Relaxed structures: WCrB2

In WCrB2, every W atom was replaced by Mn, Mo or Re. Each began in the structure of WCrB2, and the atoms and the lattice relaxed within its symmetry.

WCrB2 (Amm2), relaxed in r2SCAN (our DFT code):
{"group": "Amm2", "cell": {"a": 3.001, "b": 3.055, "c": 8.157}, "sites": [["B", "2a", 0, 0, 0.2857], ["B", "2b", 0.5, 0, 0.4094], ["Cr", "2b", 0.5, 0, 0.71], ["W", "2a", 0, 0, 0.0001]]}

WCrB2 (Amm2), relaxed in PBEsol (our DFT code):
{"group": "Amm2", "cell": {"a": 2.99, "b": 3.046, "c": 8.14}, "sites": [["B", "2a", 0, 0, 0.2855], ["B", "2b", 0.5, 0, 0.4094], ["Cr", "2b", 0.5, 0, 0.7101], ["W", "2a", 0, 0, 0.0002]]}

WCrB2 (Amm2), relaxed in OFR2 (VASP):
{"group": "Amm2", "cell": {"a": 3.001, "b": 3.052, "c": 8.145}, "sites": [["B", "2a", 0, 0, 0.2851], ["B", "2b", 0.5, 0, 0.4102], ["Cr", "2b", 0.5, 0, 0.7096], ["W", "2a", 0, 0, 0.0003]]}

WCrB2 (Amm2), relaxed in HSE06 (our DFT code):
{"group": "Amm2", "cell": {"a": 2.992, "b": 3.036, "c": 8.135}, "sites": [["B", "2a", 0, 0, 0.2853], ["B", "2b", 0.5, 0, 0.4088], ["Cr", "2b", 0.5, 0, 0.7101], ["W", "2a", 0, 0, 0.001]]}

WCrB2 (Amm2), relaxed in HISS (our DFT code):
{"group": "Amm2", "cell": {"a": 2.987, "b": 3.022, "c": 8.095}, "sites": [["B", "2a", 0, 0, 0.2851], ["B", "2b", 0.5, 0, 0.4087], ["Cr", "2b", 0.5, 0, 0.7101], ["W", "2a", 0, 0, 0.0014]]}

MnCrB2 (Amm2), spin-polarized, relaxed in r2SCAN (our DFT code):
{"group": "Amm2", "cell": {"a": 2.931, "b": 2.966, "c": 7.747}, "sites": [["B", "2a", 0, 0, 0.2836], ["B", "2b", 0.5, 0, 0.4175], ["Cr", "2b", 0.5, 0, 0.7085], ["Mn", "2a", 0, 0, 0.9956]]}

MnCrB2 (Amm2), spin-polarized, relaxed in OFR2 (VASP):
{"group": "Amm2", "cell": {"a": 2.922, "b": 2.94, "c": 7.655}, "sites": [["B", "2a", 0, 0, 0.2836], ["B", "2b", 0.5, 0, 0.4206], ["Cr", "2b", 0.5, 0, 0.7069], ["Mn", "2a", 0, 0, 0.9941]]}

MnCrB2 (Amm2), spin-polarized, relaxed in HSE06 (our DFT code):
{"group": "Amm2", "cell": {"a": 2.952, "b": 3.001, "c": 7.842}, "sites": [["B", "2a", 0, 0, 0.282], ["B", "2b", 0.5, 0, 0.4134], ["Cr", "2b", 0.5, 0, 0.7119], ["Mn", "2a", 0, 0, 0.9979]]}

MnCrB2 (Amm2), spin-polarized, relaxed in HISS (our DFT code):
{"group": "Amm2", "cell": {"a": 2.95, "b": 3.021, "c": 7.891}, "sites": [["B", "2a", 0, 0, 0.2821], ["B", "2b", 0.5, 0, 0.4104], ["Cr", "2b", 0.5, 0, 0.7134], ["Mn", "2a", 0, 0, 0.9993]]}

MoCrB2 (Amm2), relaxed in OFR2 (VASP):
{"group": "Amm2", "cell": {"a": 2.997, "b": 3.036, "c": 8.164}, "sites": [["B", "2a", 0, 0, 0.2854], ["B", "2b", 0.5, 0, 0.4092], ["Cr", "2b", 0.5, 0, 0.7102], ["Mo", "2a", 0, 0, 0.0003]]}

MoCrB2 (Amm2), relaxed in HSE06 (our DFT code):
{"group": "Amm2", "cell": {"a": 2.987, "b": 3.016, "c": 8.14}, "sites": [["B", "2a", 0, 0, 0.2856], ["B", "2b", 0.5, 0, 0.4079], ["Cr", "2b", 0.5, 0, 0.7108], ["Mo", "2a", 0, 0, 0.0009]]}

MoCrB2 (Amm2), relaxed in HISS (our DFT code):
{"group": "Amm2", "cell": {"a": 2.982, "b": 3.003, "c": 8.094}, "sites": [["B", "2a", 0, 0, 0.2853], ["B", "2b", 0.5, 0, 0.4079], ["Cr", "2b", 0.5, 0, 0.7108], ["Mo", "2a", 0, 0, 0.0013]]}

ReCrB2 (Amm2), relaxed in PBEsol (our DFT code):
{"group": "Amm2", "cell": {"a": 2.968, "b": 2.987, "c": 8.157}, "sites": [["B", "2a", 0, 0, 0.2817], ["B", "2b", 0.5, 0, 0.4095], ["Cr", "2b", 0.5, 0, 0.7152], ["Re", "2a", 0, 0, 0.9988]]}

ReCrB2 (Amm2), relaxed in OFR2 (VASP):
{"group": "Amm2", "cell": {"a": 2.978, "b": 2.995, "c": 8.181}, "sites": [["B", "2a", 0, 0, 0.2811], ["B", "2b", 0.5, 0, 0.4099], ["Cr", "2b", 0.5, 0, 0.7152], ["Re", "2a", 0, 0, 0.999]]}

ReCrB2 (Amm2), relaxed in HSE06 (our DFT code):
{"group": "Amm2", "cell": {"a": 2.955, "b": 2.966, "c": 8.209}, "sites": [["B", "2a", 0, 0, 0.2809], ["B", "2b", 0.5, 0, 0.4085], ["Cr", "2b", 0.5, 0, 0.7174], ["Re", "2a", 0, 0, 0.9984]]}

ReCrB2 (Amm2), relaxed in HISS (our DFT code):
{"group": "Amm2", "cell": {"a": 2.956, "b": 2.952, "c": 8.145}, "sites": [["B", "2a", 0, 0, 0.7172], ["B", "2b", 0.5, 0, 0.5922], ["Cr", "2b", 0.5, 0, 0.2844], ["Re", "2a", 0, 0, 0.001]]}

MnCrB2 (Amm2), held on the lattice of WCrB2, spin-polarized, relaxed in r2SCAN (our DFT code):
{"group": "Amm2", "cell": {"a": 3.001, "b": 3.055, "c": 8.157}, "sites": [["B", "2a", 0, 0, 0.2853], ["B", "2b", 0.5, 0, 0.4111], ["Cr", "2b", 0.5, 0, 0.7126], ["Mn", "2a", 0, 0, 0.9962]]}

MnCrB2 (Amm2), held on the lattice of WCrB2, spin-polarized, relaxed in PBEsol (our DFT code):
{"group": "Amm2", "cell": {"a": 2.99, "b": 3.046, "c": 8.14}, "sites": [["B", "2a", 0, 0, 0.2865], ["B", "2b", 0.5, 0, 0.4165], ["Cr", "2b", 0.5, 0, 0.7101], ["Mn", "2a", 0, 0, 0.9921]]}

MnCrB2 (Amm2), held on the lattice of WCrB2, spin-polarized, relaxed in OFR2 (VASP):
{"group": "Amm2", "cell": {"a": 3.001, "b": 3.052, "c": 8.145}, "sites": [["B", "2a", 0, 0, 0.2844], ["B", "2b", 0.5, 0, 0.4162], ["Cr", "2b", 0.5, 0, 0.7109], ["Mn", "2a", 0, 0, 0.9938]]}

MnCrB2 (Amm2), held on the lattice of WCrB2, spin-polarized, relaxed in HSE06 (our DFT code):
{"group": "Amm2", "cell": {"a": 2.992, "b": 3.036, "c": 8.136}, "sites": [["B", "2a", 0, 0, 0.2844], ["B", "2b", 0.5, 0, 0.4056], ["Cr", "2b", 0.5, 0, 0.7145], ["Mn", "2a", 0, 0, 0.0007]]}

MnCrB2 (Amm2), held on the lattice of WCrB2, spin-polarized, relaxed in HISS (our DFT code):
{"group": "Amm2", "cell": {"a": 2.987, "b": 3.021, "c": 8.096}, "sites": [["B", "2a", 0, 0, 0.2846], ["B", "2b", 0.5, 0, 0.4044], ["Cr", "2b", 0.5, 0, 0.7142], ["Mn", "2a", 0, 0, 0.002]]}
